Ta2TiVN4 (P4mm)

This crystal was built from Ta2NbVN4 (P4mm; itself made from NbN by substitution) by replacing Nb by Ti.

Method
Structure relaxed by r2SCAN in our DFT code. Also run on that structure: the hybrid HSE06 (our DFT code). Relaxed separately: PBEsol (our DFT code) and the machine-learned potential MACE-MPA-0.

Computing times, on virtual CPUs of a shared AMD EPYC server
Method | k-points | One run
r2SCAN (our DFT code) | 12×12×4 | 48 s on 1 CPU
r2SCAN (VASP) | 12×12×4 | not given
PBEsol (our DFT code) | 12×12×4 | 34 s on 1 CPU
r2SCAN+rVV10 (our DFT code) | 12×12×4 | 35 s on 1 CPU
HSE06 (our DFT code) | 10×10×3 | 85 s on 2 CPUs
MACE-MPA-0 | n/a | under 1 s on 1 CPU
PBEsol+DMFT (w2dynamics) | 16×16×6 | not given
One run is the wall time to compute the 8-atom cell from scratch, at fixed geometry with those k-points, plus any analysis of its bands, orbitals and charges, which differs between methods. DMFT's k-points and times are for primitive cells, which can have fewer atoms, and one run covers its bands and all the iterations of its loop.

A machine-learned potential finds that this structure, once disturbed, distorts and gains at least 18 meV per atom. HSE06 tends to make a metal's bands too wide and its moments too large, so a GGA is often nearer to measurement. The density of states is a broadened average over interpolated bands, and can be 20% or more from the value at the Fermi level itself.

Structure
Tetragonal, P4mm (No. 99), with a = 3.008 Å, c = 8.825 Å
N 1a (0, 0, 0.990), 1b (1/2, 1/2, 0.263), 1a (0, 0, 0.488), 1b (1/2, 1/2, 0.758)
V 1b (1/2, 1/2, 0.503)
Ti 1a (0, 0, 0.254)
Ta 1a (0, 0, 0.721), 1b (1/2, 1/2, 0.023)

Properties
Property | Method and value
Formation energy (eV/atom) | r2SCAN gives −1.281, PBEsol gives −1.299, MACE-MPA-0 gives −1.211
Volume per atom (Å³) | r2SCAN gives 9.98, PBEsol gives 9.80, MACE-MPA-0 gives 10.06
Bulk modulus (GPa) | PBEsol gives 322, MACE-MPA-0 gives 297
Density of states at E_F (states/eV per atom) | r2SCAN gives 0.50, HSE06 gives 0.40, PBEsol gives 0.56
Shear modulus (GPa) | PBEsol gives 147, MACE-MPA-0 gives 106
Debye temperature from elasticity (K) | PBEsol gives 570, MACE-MPA-0 gives 488

It has no band gap in r2SCAN, and the states at the Fermi level are mainly V d and Ta d. It has none in HSE06 either. Dynamical mean-field theory (PBEsol+DMFT in w2dynamics; U = 4.6 eV and J = 0.57 eV on Ti d; U = 5.8 eV and J = 0.64 eV on V d; a static U of 6 eV on N p) describes the paramagnet at 600 K. Such results depend on U and J, and some true Mott insulators stay metals. The paramagnet is a metal whose quasiparticles are damped, so its mass enhancement is rough. It has a mass enhancement of 1.7 and unscreened d moments of up to 0.9 μB.

Stability
At 0 K, PBEsol finds no imaginary vibration at the zone centre.